Relaxed structures: Bi2Sb2S3Te3

In Bi2Sb2S3Te3, a fraction x of the Te atoms was replaced by Se. Every composition used one cell of 10 atoms with 3 of these sites, and the atoms and the lattice relaxed.

Bi2Sb2S3Te3 (Cm), relaxed in LDA (CP2K):
{"group": "Cm", "cell": {"a": 15.122, "b": 4.058, "c": 9.045, "beta": 94.33}, "sites": [["Bi", "2a", 0.2186, 0, 0.1926], ["Bi", "2a", 0.4689, 0.5, 0.1877], ["S", "2a", 0.0569, 0.5, 0.324], ["S", "2a", 0.1529, 0.5, 0.9863], ["S", "2a", 0.349, 0, 0.017], ["Sb", "2a", 0.0341, 0, 0.8143], ["Sb", "2a", 0.2776, 0.5, 0.8183], ["Te", "2a", 0.1784, 0, 0.6302], ["Te", "2a", 0.3222, 0.5, 0.3871], ["Te", "2a", 0.4414, 0, 0.6425]]}

Bi2Sb2S3Te2Se (Cm), relaxed in LDA (CP2K):
{"group": "Cm", "cell": {"a": 14.824, "b": 4.02, "c": 8.975, "beta": 94.99}, "sites": [["Bi", "2a", 0.2246, 0, 0.2008], ["Bi", "2a", 0.4703, 0.5, 0.1944], ["S", "2a", 0.0612, 0.5, 0.3365], ["S", "2a", 0.1512, 0.5, 0.9937], ["S", "2a", 0.3536, 0, 0.0193], ["Sb", "2a", 0.0266, 0, 0.8057], ["Sb", "2a", 0.2756, 0.5, 0.8202], ["Se", "2a", 0.3272, 0.5, 0.3733], ["Te", "2a", 0.1766, 0, 0.628], ["Te", "2a", 0.4331, 0, 0.6281]]}

Bi2Sb2S3TeSe2 (Cm), relaxed in LDA (CP2K):
{"group": "Cm", "cell": {"a": 14.778, "b": 3.961, "c": 8.846, "beta": 94.22}, "sites": [["Bi", "2a", 0.2195, 0, 0.1993], ["Bi", "2a", 0.4717, 0.5, 0.1907], ["S", "2a", 0.0615, 0.5, 0.3348], ["S", "2a", 0.1483, 0.5, 0.9819], ["S", "2a", 0.3489, 0, 0.0096], ["Sb", "2a", 0.0313, 0, 0.8001], ["Sb", "2a", 0.272, 0.5, 0.8062], ["Se", "2a", 0.1745, 0, 0.6365], ["Se", "2a", 0.4468, 0, 0.6426], ["Te", "2a", 0.3254, 0.5, 0.3983]]}

Bi2Sb2S3Se3 (Cm), relaxed in PBE+D3(BJ) (VASP):
{"group": "Cm", "cell": {"a": 14.539, "b": 3.929, "c": 8.912, "beta": 94.03}, "sites": [["Bi", "2a", 0.2236, 0, 0.2062], ["Bi", "2a", 0.4717, 0.5, 0.1953], ["S", "2a", 0.066, 0.5, 0.3392], ["S", "2a", 0.1481, 0.5, 0.9876], ["S", "2a", 0.3531, 0, 0.0103], ["Sb", "2a", 0.0247, 0, 0.7974], ["Sb", "2a", 0.2716, 0.5, 0.8073], ["Se", "2a", 0.1727, 0, 0.6379], ["Se", "2a", 0.328, 0.5, 0.3818], ["Se", "2a", 0.4405, 0, 0.637]]}

Bi2Sb2S3Se3 (Cm), relaxed in LDA (CP2K):
{"group": "Cm", "cell": {"a": 14.534, "b": 3.917, "c": 8.732, "beta": 94.6}, "sites": [["Bi", "2a", 0.2254, 0, 0.2078], ["Bi", "2a", 0.4727, 0.5, 0.1973], ["S", "2a", 0.0652, 0.5, 0.3468], ["S", "2a", 0.1478, 0.5, 0.9886], ["S", "2a", 0.3528, 0, 0.01], ["Sb", "2a", 0.0252, 0, 0.7948], ["Sb", "2a", 0.2704, 0.5, 0.8046], ["Se", "2a", 0.1718, 0, 0.632], ["Se", "2a", 0.3297, 0.5, 0.3848], ["Se", "2a", 0.439, 0, 0.6333]]}
